Relaxed structures: TiO2

A uniaxial stress strained TiO2 along [010]. Positive strain is tensile. The atoms and the rest of the lattice relaxed, so that the only stress is the imposed one.

TiO2 (Pbca), -0.5% uniaxial strain along [010], relaxed in PBE (VASP):
{"group": "Pbca", "cell": {"a": 5.188, "b": 9.218, "c": 5.515}, "sites": [["O", "8c", 0.0355, 0.7296, 0.8924], ["O", "8c", 0.1831, 0.51, 0.6482], ["Ti", "8c", 0.1387, 0.129, 0.9058]]}

TiO2 (Pbca), -1% uniaxial strain along [010], relaxed in PBE (VASP):
{"group": "Pbca", "cell": {"a": 5.198, "b": 9.171, "c": 5.523}, "sites": [["O", "8c", 0.0353, 0.7294, 0.893], ["O", "8c", 0.183, 0.5097, 0.648], ["Ti", "8c", 0.1392, 0.129, 0.9045]]}

TiO2 (Pbca), -1.5% uniaxial strain along [010], relaxed in PBE (VASP):
{"group": "Pbca", "cell": {"a": 5.208, "b": 9.125, "c": 5.532}, "sites": [["O", "8c", 0.0353, 0.7293, 0.8937], ["O", "8c", 0.1831, 0.5095, 0.6477], ["Ti", "8c", 0.1395, 0.129, 0.9031]]}

TiO2 (Pbca), -1.5% uniaxial strain along [010], other dimensions held, relaxed in PBE (VASP):
{"group": "Pbca", "cell": {"a": 5.178, "b": 9.125, "c": 5.506}, "sites": [["O", "8c", 0.0356, 0.7299, 0.8921], ["O", "8c", 0.1843, 0.5094, 0.6481], ["Ti", "8c", 0.1393, 0.129, 0.9031]]}
